Relaxed structures: ZnGeP2

In ZnGeP2, a fraction x of the P atoms was replaced by As. Every composition used one cell of 8 atoms with 4 of these sites, and the atoms and the lattice relaxed.

ZnGeP2 (I-42d), relaxed in PBE:
{"group": "I-42d", "cell": {"a": 5.5, "c": 10.845}, "sites": [["Ge", "4b", 0, 0, 0.5], ["P", "8d", 0.2466, 0.75, 0.625], ["Zn", "4a", 0, 0, 0]]}

Zn2Ge2AsP3 (C2), relaxed in r2SCAN+D3(BJ):
{"group": "C2", "cell": {"a": 12.084, "b": 5.464, "c": 5.483, "beta": 116.77}, "sites": [["As", "2a", 0, 0.1238, 0], ["Ge", "4c", 0.1263, 0.3812, 0.3811], ["P", "2b", 0, 0.6235, 0.5], ["P", "4c", 0.2499, 0.6272, 0.2555], ["Zn", "4c", 0.1292, 0.8679, 0.87]]}

ZnGeAsP (I212121), relaxed in PBE:
{"group": "I2_12_12_1", "cell": {"a": 5.593, "b": 5.64, "c": 11.118}, "sites": [["As", "4a", 0.2448, 0.5, 0.25], ["Ge", "4c", 0, 0.25, 0.8776], ["P", "4b", 0.25, 0.0077, 0], ["Zn", "4c", 0, 0.25, 0.3842]]}
